Relaxed structures: Ta3SnS6

One point defect at a time was put into Ta3SnS6: Sn-on-S antisite; Ta vacancy (site 2 of 2). The perfect cell has 40 atoms. Its lattice was held, and the atoms relaxed.

A neutral Sn-on-S antisite in Ta3SnS6 (P63/mcm), 40-atom cell, relaxed in PBEsol (VASP):
40
Lattice="0 -4.9613 2.8644 0 4.9613 2.8644 -28.9879 0 0" pbc="T T T"
Sn -14.531 -0.013 0.007
Sn -7.446 -0.164 0.095
Ta -3.711 -0.187 0.108
Ta -10.931 -0.092 0.053
S -19.67 -1.597 0.922
S -16.563 -1.614 0.932
S -5.271 -1.843 1.064
S -5.307 1.433 1.088
S -2.188 1.481 1.119
Sn -1.317 -2.108 1.217
S -23.708 -3.063 1.768
S -26.808 -3.048 1.76
S -26.845 0.249 1.788
S -23.734 0.239 1.791
S -9.386 3.185 1.947
S -12.476 -3.38 1.951
S -9.368 -3.381 1.952
S -12.494 -0.088 1.972
S -9.386 -0.093 1.997
S -12.494 3.209 1.955
Sn -28.869 -4.735 2.734
Ta -25.278 -4.72 2.725
Ta -25.281 -1.416 2.722
Ta -25.281 1.896 2.729
Ta -18.105 -4.897 2.827
Sn -21.679 -4.812 2.778
Ta -18.105 -1.59 2.827
Ta -18.105 1.718 2.828
Ta -10.94 -1.745 2.916
Ta -10.94 1.563 2.918
Ta -3.781 -1.881 2.978
Ta -3.781 1.442 3.004
S -19.653 -3.222 3.791
S -16.546 -3.232 3.792
S -19.653 0.067 3.759
S -16.546 0.061 3.768
S -5.307 -0.225 3.944
S -2.188 -0.229 3.887
S -26.845 -1.424 4.619
S -23.734 -1.432 4.626

A neutral Ta vacancy (site 2 of 2) in Ta3SnS6 (P63/mcm), 40-atom cell, relaxed in PBEsol (VASP):
{"group": "P-62m", "cell": {"a": 5.729, "c": 28.988}, "sites": [["S", "6i", 0, 0.3346, 0.4462], ["S", "6i", 0, 0.378, 0.0555], ["S", "6i", 0, 0.6637, 0.2998], ["S", "6i", 0, 0.6682, 0.1923], ["Sn", "2e", 0, 0, 0.109], ["Sn", "2e", 0, 0, 0.3717], ["Ta", "1b", 0, 0, 0.5], ["Ta", "2c", "1/3", "2/3", 0], ["Ta", "2d", "1/3", "2/3", 0.5], ["Ta", "2e", 0, 0, 0.2461], ["Ta", "4h", "1/3", "2/3", 0.2455]]}
